Ga2Al2N3Sb (Cm)

Ga2Al2N3Sb was derived from Ga2Al2N3P (Cm; itself made from GaN by substitution) by replacing P by Sb.

The geometry is from r2SCAN (VASP, 520 eV cutoff) under symmetry constraints. Values from PBEsol (VASP) and the machine-learned potential PET-OMAD-S follow a separate relaxation.

Computing times, on virtual CPUs of a shared Intel Xeon server
Method | k-points | One run
r2SCAN (VASP) | 10×7×10 | 4.8 min on 6 CPUs
PBEsol (VASP) | 10×7×10 | 4.3 min on 2 CPUs
r2SCAN+rVV10 (VASP) | 10×7×10 | 3.4 min on 16 CPUs
PET-OMAD-S | n/a | 1.7 s on 1 CPU
One run is the wall time to compute the 8-atom cell from scratch, at fixed geometry with those k-points, plus any analysis of its bands, orbitals and charges, which differs between methods.

An atom moved by 0.9 Å as the cell relaxed, so its bonds may not be those that it was built with. The cell's proportions changed by 28% as it relaxed. The density of states is a broadened average over interpolated bands, and can be 20% or more from the value at the Fermi level itself.

{"space_group": "Cm (No. 8)", "abc_angstrom": [12.947, 3.247, 6.986], "angles": [90, 114.13, 90], "sites": [["N", "2a", 0.5598, 0, 0.8818], ["N", "2a", 0.2951, 0, 0.9351], ["N", "2a", 0.8487, 0, 0.6318], ["Al", "2a", 0.9997, 0, 0.7271], ["Al", "2a", 0.2894, 0, 0.6438], ["Sb", "2a", 0.0663, 0, 0.4104], ["Ga", "2a", 0.7189, 0, 0.9421], ["Ga", "2a", 0.4721, 0, 0.0779]]}

Property | r2SCAN | PBEsol | PET-OMAD-S
Formation energy (eV/atom) | −0.493 | −0.426 | −0.430
Volume per atom (Å³) | 16.75 | 16.71 | 16.23
Bulk modulus (GPa) | n/a | n/a | 85
Density of states at E_F (states/eV per atom) | 0.16 | 0.17 | n/a

It has no band gap in r2SCAN. Local-orbital LDA in the program SIESTA disagrees on the formation energy, giving −0.666 eV/atom.

At 0 K, local-orbital LDA in the program SIESTA finds no imaginary vibration at the zone centre, though PET-OMAD-S finds it unstable, with imaginary vibration in a supercell of 64 atoms (down to 43i cm⁻¹).